Relaxed structures: In2TeMoO8

Films of In2TeMoO8 with (010) faces were cut to different thicknesses. Each has the bulk's composition, and bare surfaces. Indices refer to the conventional cell of the ordered crystal (Cmmm). The in-plane lattice was held at the bulk's, and all atoms relaxed.

In2TeMoO8 (Cmmm), relaxed in r2SCAN+D3(BJ)-ATM (doubtful: the cell's symmetry or starting geometry may have kept it from a lower structure):
{"group": "Cmmm", "cell": {"a": 6.669, "b": 6.849, "c": 6.424}, "sites": [["In", "4k", 0, 0, 0.2473], ["Mo", "2b", 0, 0.5, 0], ["O", "4g", 0.2152, 0, 0], ["O", "4h", 0.2047, 0, 0.5], ["O", "8n", 0, 0.3185, 0.2487], ["Te", "2c", 0, 0.5, 0.5]]}

The (010) surface of In2TeMoO8 (Cmmm), 3.5 Å film, relaxed in r2SCAN (doubtful: the cell's symmetry or starting geometry may have kept it from a lower structure):
12
Lattice="6.431 0 0 0 6.6814 0 0 0 15.5255" pbc="T T F"
O 1.435 0 6.51
O 4.996 0 6.51
Mo 0 0 7.763
Te 3.216 0 7.763
O 0 2.032 7.763
O 3.216 2.07 7.763
In 1.587 3.341 7.763
In 4.844 3.341 7.763
O 0 4.649 7.763
O 3.216 4.612 7.763
O 1.435 0 9.016
O 4.996 0 9.016

The (010) surface of In2TeMoO8 (Cmmm), 3.5 Å film, relaxed in PBEsol (doubtful: the cell's symmetry or starting geometry may have kept it from a lower structure):
12
Lattice="6.4615 0 0 0 6.7318 0 0 0 15.5255" pbc="T T F"
O 1.43 0 6.511
O 5.031 0 6.511
Mo 0 0 7.763
Te 3.231 0 7.763
O 0 2.046 7.763
O 3.231 2.088 7.763
In 1.592 3.366 7.763
In 4.87 3.366 7.763
O 3.231 4.644 7.763
O 0 4.686 7.763
O 1.43 0 9.014
O 5.031 0 9.014

The (010) surface of In2TeMoO8 (Cmmm), 3.5 Å film, relaxed in r2SCAN+D3(BJ)-ATM (doubtful: the cell's symmetry or starting geometry may have kept it from a lower structure):
12
Lattice="6.4237 0 0 0 6.6692 0 0 0 15.5255" pbc="T T F"
O 1.436 0 6.51
O 4.988 0 6.51
Mo 0 0 7.763
Te 3.212 0 7.763
O 0 2.028 7.763
O 3.212 2.066 7.763
In 1.585 3.335 7.763
In 4.839 3.335 7.763
O 0 4.641 7.763
O 3.212 4.604 7.763
O 1.436 0 9.016
O 4.988 0 9.016

The (010) surface of In2TeMoO8 (Cmmm), 6.9 Å film, relaxed in r2SCAN:
24
Lattice="6.431 0 0 0 6.6814 0 0 0 18.9858" pbc="T T F"
O 1.301 0 6.138
O 5.13 0 6.138
Mo 0 0 7.272
Te 3.216 0 7.585
O 0 1.942 7.704
O 0 4.74 7.704
O 3.216 2.042 7.76
O 3.216 4.639 7.76
In 1.594 3.341 8.09
In 4.837 3.341 8.09
O 1.652 0 8.78
O 4.779 0 8.78
O 1.652 3.341 10.206
O 4.779 3.341 10.206
In 1.594 0 10.896
In 4.837 0 10.896
O 3.216 1.299 11.226
O 3.216 5.383 11.226
O 0 1.399 11.282
O 0 5.282 11.282
Te 3.216 3.341 11.401
Mo 0 3.341 11.714
O 1.301 3.341 12.848
O 5.13 3.341 12.848

The (010) surface of In2TeMoO8 (Cmmm), 6.9 Å film, relaxed in PBEsol:
24
Lattice="6.4615 0 0 0 6.7318 0 0 0 18.9858" pbc="T T F"
O 1.319 0 6.194
O 5.142 0 6.194
Mo 0 0 7.331
Te 3.231 0 7.588
O 0 1.956 7.71
O 3.231 2.062 7.727
O 3.231 4.67 7.727
O 0 4.776 7.71
In 1.601 3.366 8.071
In 4.86 3.366 8.071
O 1.64 0 8.798
O 4.822 0 8.798
O 1.64 3.366 10.188
O 4.822 3.366 10.188
In 1.601 0 10.914
In 4.86 0 10.914
O 3.231 1.304 11.259
O 0 1.41 11.276
O 0 5.322 11.276
O 3.231 5.428 11.259
Te 3.231 3.366 11.398
Mo 0 3.366 11.655
O 1.319 3.366 12.792
O 5.142 3.366 12.792

The (010) surface of In2TeMoO8 (Cmmm), 6.9 Å film, relaxed in r2SCAN+D3(BJ)-ATM:
24
Lattice="6.4237 0 0 0 6.6692 0 0 0 18.9858" pbc="T T F"
O 1.3 0 6.138
O 5.124 0 6.138
Mo 0 0 7.273
Te 3.212 0 7.586
O 0 1.939 7.707
O 0 4.731 7.707
O 3.212 2.038 7.767
O 3.212 4.631 7.767
In 1.591 3.335 8.094
In 4.833 3.335 8.094
O 1.648 0 8.779
O 4.776 0 8.779
O 1.648 3.335 10.207
O 4.776 3.335 10.207
In 1.591 0 10.892
In 4.833 0 10.892
O 3.212 1.296 11.218
O 3.212 5.373 11.218
O 0 1.396 11.278
O 0 5.273 11.278
Te 3.212 3.335 11.4
Mo 0 3.335 11.713
O 1.3 3.335 12.848
O 5.124 3.335 12.848

The (010) surface of In2TeMoO8 (Cmmm), 10.4 Å film, relaxed in r2SCAN+D3(BJ)-ATM (doubtful: the cell's symmetry or starting geometry may have kept it from a lower structure):
36
Lattice="6.4237 0 0 0 6.6692 0 0 0 22.4461" pbc="T T F"
O 1.587 0 6.593
O 4.836 0 6.593
O 3.212 2.035 7.465
O 3.212 4.634 7.465
O 0 1.97 7.567
O 0 4.699 7.567
Mo 0 0 7.735
Te 3.212 0 7.711
In 1.598 3.335 7.805
In 4.826 3.335 7.805
O 1.281 0 9.102
O 5.143 0 9.102
O 1.599 3.335 9.963
O 4.825 3.335 9.963
In 1.569 0 11.223
In 4.855 0 11.223
O 3.212 1.35 11.223
O 0 1.478 11.223
Mo 0 3.335 11.223
Te 3.212 3.335 11.223
O 0 5.192 11.223
O 3.212 5.319 11.223
O 1.599 3.335 12.483
O 4.825 3.335 12.483
O 1.281 0 13.344
O 5.143 0 13.344
In 1.598 3.335 14.641
In 4.826 3.335 14.641
Mo 0 0 14.711
Te 3.212 0 14.735
O 0 1.97 14.879
O 0 4.699 14.879
O 3.212 2.035 14.981
O 3.212 4.634 14.981
O 1.587 0 15.853
O 4.836 0 15.853
